Relaxed structures: MgZnO2

In MgZnO2, one Zn atom in 8 (site 2 of 2) was replaced by Li, Al or Cu. All runs used one cell of 32 atoms, in which the atoms and the lattice relaxed.

Li substituting for Zn (site 2 of 2) in MgZnO2 (P3m1), 1 in 8, relaxed in PBEsol (VASP):
{"group": "P3m1", "cell": {"a": 6.501, "c": 10.276}, "sites": [["Li", "1c", "2/3", "1/3", 0.2459], ["Mg", "1a", 0, 0, 0.5029], ["Mg", "1c", "2/3", "1/3", 0.7541], ["Mg", "3d", 0.167, 0.334, 0.7523], ["Mg", "3d", 0.5007, 0.0014, 0.5009], ["O", "1a", 0, 0, 0.3074], ["O", "1a", 0, 0, 0.8073], ["O", "1c", "2/3", "1/3", 0.0556], ["O", "1c", "2/3", "1/3", 0.5616], ["O", "3d", 0.0011, 0.5005, 0.8079], ["O", "3d", 0.0028, 0.5014, 0.3082], ["O", "3d", 0.1665, 0.333, 0.5597], ["O", "3d", 0.1666, 0.3332, 0.0581], ["Zn", "1a", 0, 0, 0.9995], ["Zn", "3d", 0.1692, 0.3383, 0.2528], ["Zn", "3d", 0.502, 0.0039, 0.0011]]}

Al substituting for Zn (site 2 of 2) in MgZnO2 (P3m1), 1 in 8, relaxed in PBEsol (VASP):
{"group": "P3m1", "cell": {"a": 6.523, "c": 10.307}, "sites": [["Al", "1c", "2/3", "1/3", 0.2498], ["Mg", "1a", 0, 0, 0.5057], ["Mg", "1c", "2/3", "1/3", 0.7519], ["Mg", "3d", 0.1672, 0.3344, 0.753], ["Mg", "3d", 0.5006, 0.0012, 0.5032], ["O", "1a", 0, 0, 0.3135], ["O", "1a", 0, 0, 0.8024], ["O", "1c", "2/3", "1/3", 0.0747], ["O", "1c", "2/3", "1/3", 0.5601], ["O", "3d", 0.1663, 0.3327, 0.0572], ["O", "3d", 0.168, 0.3359, 0.5593], ["O", "3d", 0.5009, 0.0018, 0.8071], ["O", "3d", 0.5143, 0.0285, 0.3068], ["Zn", "1a", 0, 0, 0.996], ["Zn", "3d", 0.0007, 0.5003, 0.9994], ["Zn", "3d", 0.1647, 0.3293, 0.2485]]}

Cu substituting for Zn (site 2 of 2) in MgZnO2 (P3m1), 1 in 8, spin-polarized, relaxed in PBEsol (VASP):
{"group": "P3m1", "cell": {"a": 6.522, "c": 10.287}, "sites": [["Cu", "1c", "2/3", "1/3", 0.2536], ["Mg", "1a", 0, 0, 0.5033], ["Mg", "1c", "2/3", "1/3", 0.7535], ["Mg", "3d", 0.1668, 0.3335, 0.753], ["Mg", "3d", 0.5002, 0.0004, 0.5029], ["O", "1a", 0, 0, 0.3098], ["O", "1a", 0, 0, 0.8059], ["O", "1c", "2/3", "1/3", 0.0573], ["O", "1c", "2/3", "1/3", 0.5608], ["O", "3d", 0.0001, 0.5001, 0.8065], ["O", "3d", 0.0017, 0.5009, 0.3093], ["O", "3d", 0.1666, 0.3333, 0.0569], ["O", "3d", 0.1667, 0.3333, 0.5602], ["Zn", "1a", 0, 0, 0.9986], ["Zn", "3d", 0.1665, 0.3331, 0.2499], ["Zn", "3d", 0.5006, 0.0012, 0.9996]]}
